Relaxed structures: Ta4ZnSiC2

One point defect at a time was put into Ta4ZnSiC2: Ta interstitial; N interstitial. The perfect cell has 32 atoms. Its lattice was held, and the atoms relaxed.

Ta4ZnSiC2 (P-6m2), relaxed in PBEsol (VASP):
{"group": "P-6m2", "cell": {"a": 3.148, "c": 12.884}, "sites": [["C", "2i", "2/3", "1/3", 0.2432], ["Si", "1c", "1/3", "2/3", 0], ["Ta", "2g", 0, 0, 0.1483], ["Ta", "2h", "1/3", "2/3", 0.3334], ["Zn", "1b", 0, 0, 0.5]]}

A neutral Ta interstitial in Ta4ZnSiC2 (P-6m2), 32-atom cell, relaxed in PBEsol (VASP):
33
Lattice="6.2957 0 0 -3.1479 5.4522 0 0 0 12.8837" pbc="T T T"
Si 4.711 0.95 0
Si 1.546 0.971 0
Si 0.004 3.676 0
Si 3.13 3.675 0
Ta -0.01 1.87 1.884
Ta 3.128 1.864 1.865
Ta -1.584 4.588 1.863
Ta 1.565 4.58 1.874
C 0.019 0.042 3.077
C 3.136 0.018 3.057
C -1.613 2.803 3.067
C 1.564 2.77 3.088
Ta 4.719 0.962 4.179
Ta 1.607 0.936 4.258
Ta -0.02 3.664 4.299
Ta 3.108 3.702 4.274
Zn -0.056 1.17 6.442
Zn 4.144 2.353 6.442
Zn 1.755 2.676 6.442
Zn -1.702 4.695 6.442
Ta 0.874 5.109 6.442
Ta 1.607 0.936 8.626
Ta -0.02 3.664 8.584
Ta 3.108 3.702 8.61
Ta 4.719 0.962 8.705
C 0.019 0.042 9.807
C 3.136 0.018 9.826
C -1.613 2.803 9.816
C 1.564 2.77 9.796
Ta -0.01 1.87 11
Ta 3.128 1.864 11.019
Ta -1.584 4.588 11.021
Ta 1.565 4.58 11.01

A neutral N interstitial in Ta4ZnSiC2 (P-6m2), 32-atom cell, relaxed in PBEsol (VASP):
{"group": "P-6m2", "cell": {"a": 6.296, "c": 12.884}, "sites": [["C", "2g", 0, 0, 0.2462], ["C", "6n", 0.5016, 0.0031, 0.2486], ["N", "1e", "2/3", "1/3", 0], ["Si", "1c", "1/3", "2/3", 0], ["Si", "3j", 0.3225, 0.1612, 0], ["Ta", "2h", "1/3", "2/3", 0.3329], ["Ta", "2i", "2/3", "1/3", 0.1599], ["Ta", "6n", 0.1661, 0.3322, 0.1513], ["Ta", "6n", 0.3297, 0.1648, 0.3389], ["Zn", "1f", "2/3", "1/3", 0.5], ["Zn", "3k", 0.1736, 0.3473, 0.5]]}
